Relaxed structures: InAlSb2

Shear strain was applied to InAlSb2 between [100] and [010]. The strain is the decrease of the right angle between them, in hundredths of a radian. Indices refer to the conventional cell of the ordered crystal (Amm2). Only the atoms relaxed in the strained cells.

InAlSb2 (Amm2), unstable to distortion according to a learned potential, relaxed in r2SCAN:
{"group": "Amm2", "cell": {"a": 5.511, "b": 5.707, "c": 6.903}, "sites": [["Al", "2b", 0.5, 0, 0.37], ["In", "2a", 0, 0, 0.6323], ["Sb", "2a", 0, 0, 0.2158], ["Sb", "2b", 0.5, 0, 0.7818]]}

InAlSb2 (Amm2), +1.5% shear strain between [100] and [010], relaxed in r2SCAN:
{"group": "C2", "cell": {"a": 5.707, "b": 6.904, "c": 5.511, "beta": 90.86}, "sites": [["Al", "2b", 0, 0.6301, 0.5], ["In", "2a", 0, 0.3676, 0], ["Sb", "2a", 0, 0.7841, 0], ["Sb", "2b", 0, 0.2183, 0.5]]}

InAlSb2 (Amm2), +3% shear strain between [100] and [010], relaxed in r2SCAN:
{"group": "C2", "cell": {"a": 5.708, "b": 6.904, "c": 5.512, "beta": 91.72}, "sites": [["Al", "2b", 0, 0.6302, 0.5], ["In", "2a", 0, 0.3674, 0], ["Sb", "2a", 0, 0.7838, 0], ["Sb", "2b", 0, 0.2186, 0.5]]}

InAlSb2 (Amm2), +4.5% shear strain between [100] and [010], relaxed in r2SCAN:
{"group": "C2", "cell": {"a": 5.708, "b": 6.904, "c": 5.513, "beta": 92.58}, "sites": [["Al", "2b", 0, 0.6303, 0.5], ["In", "2a", 0, 0.3673, 0], ["Sb", "2a", 0, 0.7834, 0], ["Sb", "2b", 0, 0.219, 0.5]]}
